Computed properties of Rb2AsSnH (P21/m)

This crystal was derived from Rb2SbSnH (P21/m) by replacing Sb by As.

Structure relaxed by HSE06 in the program VASP. Also run on that structure: TASK (GPAW). Relaxed separately: r2SCAN (VASP) and the machine-learned potential PET-OMat-S.

Computing times, on virtual CPUs of a shared Intel Xeon server
Method | k-points | One run
HSE06 (VASP) | 3×4×2 | not given
r2SCAN (VASP) | 4×6×3 | not given
TASK (GPAW) | 4×6×3 | 4.2 min on 4 CPUs
B1WC (VASP) | 2×4×2 | not given
PET-OMat-S | n/a | under 1 s on 1 CPU
One run is the wall time to compute the 10-atom cell from scratch, at fixed geometry with those k-points, plus any analysis of its bands, orbitals and charges, which differs between methods. Semilocal runs correct the energies, forces and stresses of HSE06 (VASP) for a coarse k-mesh, and a single run's time leaves them out.

TASK is a meta-GGA for band gaps, whose exchange depends strongly on the kinetic energy density, with LDA correlation. The HSE06 k-mesh is coarse, which can put its gap about 0.05 eV off.

data_Rb2AsSnH
_symmetry_space_group_name_H-M 'P21/m'
_symmetry_Int_Tables_number 11
_cell_length_a 7.02
_cell_length_b 4.18
_cell_length_c 11.18
_cell_angle_alpha 90
_cell_angle_beta 102.22
_cell_angle_gamma 90
loop_
_atom_site_label
_atom_site_fract_x
_atom_site_fract_y
_atom_site_fract_z
H1 0.4373 0.75 0.2111
Rb1 0.2055 0.75 0.4005
Rb2 0.282 0.25 0.0585
Sn1 0.3121 0.25 0.6956
As1 0.8349 0.25 0.1997

Sn has 2 As at 2.70 and 1 H at 1.85 Å.

Band gap (eV): HSE06 gives 1.08, r2SCAN gives 0.76, TASK gives 1.67
Formation energy (eV/atom): HSE06 gives −0.350, r2SCAN gives −0.422, PET-OMat-S gives −0.322
Volume per atom (Å³): HSE06 gives 32.06, r2SCAN gives 31.84, PET-OMat-S gives 32.87
Bulk modulus (GPa): PET-OMat-S gives 16
Harmonic-mean electron mass (m_e): r2SCAN gives 0.213
Harmonic-mean hole mass (m_e): r2SCAN gives 0.53

In HSE06 the gap is direct. Local-orbital PBEsol in the program SIESTA disagrees on the harmonic-mean hole mass, giving 0.35 m_e.

At 0 K, PET-OMat-S finds no imaginary vibration in a supercell of 80 atoms.